Relaxed structures: VTaC2

In VTaC2, every V atom was replaced by Ti or Hf. Each began in the structure of VTaC2, and the atoms and the lattice relaxed within its symmetry.

TiTaC2 (R-3m), held on the lattice of VTaC2, relaxed in PBEsol (GPAW):
{"group": "R-3m", "cell": {"a": 3.056, "c": 14.774}, "sites": [["C", "6c", 0, 0, 0.2521], ["Ta", "3b", 0, 0, 0.5], ["Ti", "3a", 0, 0, 0]]}
